Relaxed structures: Li2SiO3

One point defect at a time was put into Li2SiO3: O vacancy (2-fold site); Si vacancy; Li-on-Si antisite. The perfect cell has 36 atoms. Its lattice was held, and the atoms relaxed.

A neutral O vacancy (2-fold site) in Li2SiO3 (Cmc21), 36-atom cell, relaxed in r2SCAN (VASP):
35
Lattice="0 -5.3574 -4.6439 -4.6793 2.6787 -4.6439 4.6793 2.6787 -4.6439" pbc="T T T"
O 0 0.613 -13.269
Si 0 0.926 -11.622
O 0 -0.596 -10.893
Li -3.061 -0.812 -9.309
Li 3.061 -0.812 -9.309
Li -1.606 1.861 -9.317
Li 1.606 1.861 -9.317
Si 0 4.421 -9.29
Si 0 -0.933 -9.237
O -1.365 -1.675 -8.859
O 1.365 -1.675 -8.859
O 0 0.572 -8.513
Li -3.074 0.87 -7.082
Li 3.074 0.87 -7.082
Li -1.603 3.486 -6.956
Li 1.603 3.486 -6.956
Li -1.723 -1.914 -6.95
Li 1.723 -1.914 -6.95
Si 0 0.826 -6.821
O -1.369 -3.733 -6.56
O 1.369 -3.733 -6.56
O -3.332 -0.981 -6.617
O 3.332 -0.981 -6.617
O -1.374 1.626 -6.548
O 1.374 1.626 -6.548
Si 0 -0.765 -4.872
Li -1.647 1.83 -4.638
Li 1.647 1.83 -4.638
O -1.341 -1.577 -4.466
O 1.341 -1.577 -4.466
O -3.325 1.013 -4.227
O 3.325 1.013 -4.227
O 0 0.677 -3.97
Si 0 0.904 -2.319
O 0 -0.652 -1.663

A neutral O vacancy (2-fold site) in Li2SiO3 (Cmc21), 36-atom cell, relaxed in PBEsol (VASP):
35
Lattice="0 -5.3825 -4.666 -4.6956 2.6912 -4.666 4.6956 2.6912 -4.666" pbc="T T T"
O 0 0.622 -13.333
Si 0 0.933 -11.675
O 0 -0.598 -10.946
Li -1.615 1.879 -9.372
Li 1.615 1.879 -9.372
Si 0 -0.935 -9.279
Li -3.077 -0.817 -9.349
Li 3.077 -0.817 -9.349
Si 0 4.444 -9.328
O -1.373 -1.683 -8.903
O 1.373 -1.683 -8.903
O 0 0.579 -8.554
Li -3.083 0.88 -7.115
Li 3.083 0.88 -7.115
Li -1.737 -1.93 -6.995
Li 1.737 -1.93 -6.995
Li -1.615 3.491 -6.991
Li 1.615 3.491 -6.991
Si 0 0.823 -6.85
O -3.34 -0.98 -6.651
O 3.34 -0.98 -6.651
O -1.378 -3.75 -6.589
O 1.378 -3.75 -6.589
O -1.382 1.628 -6.576
O 1.382 1.628 -6.576
Si 0 -0.771 -4.893
Li -1.645 1.836 -4.657
Li 1.645 1.836 -4.657
O -1.348 -1.585 -4.485
O 1.348 -1.585 -4.485
O -3.333 1.02 -4.243
O 3.333 1.02 -4.243
O 0 0.681 -3.987
Si 0 0.908 -2.325
O 0 -0.657 -1.668

A neutral Si vacancy in Li2SiO3 (Cmc21), 36-atom cell, spin-polarized, relaxed in r2SCAN (VASP):
35
Lattice="0 -5.3574 -4.6439 -4.6793 2.6787 -4.6439 4.6793 2.6787 -4.6439" pbc="T T T"
O 0 0.649 -13.234
Si 0 0.919 -11.564
O 0 -0.648 -10.993
Li -3.066 -1.088 -9.33
Li 3.066 -1.088 -9.33
Si 0 -0.921 -9.313
Si 0 4.507 -9.339
Li -1.482 1.881 -9.188
Li 1.482 1.881 -9.188
O -1.373 -1.661 -8.981
O 1.373 -1.661 -8.981
O 0 0.675 -8.779
Li -1.511 -1.776 -7.006
Li 1.511 -1.776 -7.006
Si 0 0.822 -7.042
Li -1.65 3.567 -6.994
Li 1.65 3.567 -6.994
O -1.362 1.666 -6.771
O 1.362 1.666 -6.771
O 0 -0.707 -6.604
O -1.36 -3.641 -6.506
O 1.36 -3.641 -6.506
O -3.314 -1.008 -6.541
O 3.314 -1.008 -6.541
Li -3.014 0.863 -6.491
Li 3.014 0.863 -6.491
Li -1.466 1.803 -4.707
Li 1.466 1.803 -4.707
O -3.304 1.068 -4.378
O 3.304 1.068 -4.378
O -0.614 -1.851 -4.213
O 0.614 -1.851 -4.213
O 0 0.866 -3.998
Si 0 1.024 -2.415
O 0 -0.549 -1.688
